Relaxed structures: Rb2PdPtO4

The Pd and Pt atoms of Rb2PdPtO4 were arranged in different patterns on the sites that they share. All patterns used one cell of 24 atoms with 6 of these sites, and the atoms and the lattice relaxed.

Rb2PdPtO4 (C2), Amm2 order, relaxed in r2SCAN (VASP):
{"group": "C2", "cell": {"a": 4.766, "b": 12.043, "c": 5.995, "beta": 90.01}, "sites": [["O", "4c", 0, 0.4125, 0.7548], ["O", "4c", 0, 0.2011, 0.7447], ["Pd", "2a", 0, 0.3043, 0], ["Pt", "2b", 0, 0.3095, 0.5], ["Rb", "2a", 0, 0.0024, 0], ["Rb", "2b", 0, 0.6099, 0.5]]}

Rb2PdPtO4 (started in C2), Amm2 order, relaxed in PBEsol (VASP) (doubtful: it relaxed to a cell whose proportions differ from the given one's by over 8%):
{"group": "Amm2", "cell": {"a": 5.984, "b": 4.833, "c": 11.817}, "sites": [["O", "4c", 0.2451, 0, 0.4135], ["O", "4c", 0.2545, 0, 0.2], ["Pd", "2a", 0, 0, 0.3043], ["Pt", "2b", 0.5, 0, 0.3094], ["Rb", "2a", 0, 0, 0.0002], ["Rb", "2b", 0.5, 0, 0.6121]]}

Rb2PdPtO4 (P1), relaxed in PBEsol (VASP) (doubtful: it relaxed to a cell whose proportions differ from the given one's by over 8%):
24
Lattice="4.8333 -0.0007 -5.9874 -2.4159 5.9074 -5.986 2.4151 5.9079 5.9869" pbc="T T T"
O 2.423 3.529 -7.504
O 0.01 6.918 -7.446
Pt 2.42 2.319 -5.963
Rb -2.375 5.898 -5.99
Rb 2.409 5.926 -5.997
Pd 4.827 8.223 -5.999
O 2.418 1.031 -4.503
O 0.006 6.937 -4.526
O 4.826 6.934 -4.525
O 4.835 9.457 -4.474
O 2.418 3.551 -4.448
Pd 2.421 2.26 -2.968
Rb 0.04 4.573 -2.996
Rb 4.799 4.575 -2.981
Pt -0.005 8.165 -3.004
Pt 4.833 8.168 -3.007
Rb 2.409 10.513 -3.001
O 2.418 3.571 -1.519
O -0.009 6.934 -1.481
O 4.833 6.958 -1.464
O -0.01 9.457 -1.537
Pd 2.419 2.321 -0.013
Rb 2.382 5.895 0.012
O 2.412 3.549 1.52

Rb2PdPtO4 (C2), C2 order, relaxed in PBEsol (VASP) (doubtful: it relaxed to a cell whose proportions differ from the given one's by over 8%):
{"group": "C2", "cell": {"a": 12.914, "b": 11.813, "c": 7.695, "beta": 119.06}, "sites": [["O", "4c", 0.0806, 0.0313, 0.9187], ["O", "4c", 0.0831, 0.7446, 0.4179], ["O", "4c", 0.0838, 0.2479, 0.9147], ["O", "4c", 0.086, 0.5345, 0.4155], ["O", "4c", 0.246, 0.2462, 0.7515], ["O", "4c", 0.2492, 0.0328, 0.7486], ["Pd", "2a", 0, 0.1424, 0], ["Pd", "4c", 0.164, 0.137, 0.8342], ["Pt", "2b", 0, 0.6374, 0.5], ["Pt", "4c", 0.1693, 0.6419, 0.3327], ["Rb", "2a", 0, 0.4436, 0], ["Rb", "2b", 0, 0.3316, 0.5], ["Rb", "4c", 0.1631, 0.9462, 0.3271], ["Rb", "4c", 0.1703, 0.8342, 0.8397]]}
